Relaxed structures: WMoO6

In WMoO6, every Mo atom was replaced by Cr or Re. Each began in the structure of WMoO6, and the atoms and the lattice relaxed within its symmetry.

WReO6 (Fm-3m), relaxed in PBE (VASP):
{"group": "Fm-3m", "cell": {"a": 7.627}, "sites": [["O", "24e", 0, 0, 0.2483], ["Re", "4a", 0, 0, 0], ["W", "4b", 0, 0, 0.5]]}

WCrO6 (Fm-3m), held on the lattice of WMoO6, spin-polarized, relaxed in PBE (VASP):
{"group": "Fm-3m", "cell": {"a": 7.653}, "sites": [["Cr", "4a", 0, 0, 0], ["O", "24e", 0, 0, 0.2448], ["W", "4b", 0, 0, 0.5]]}
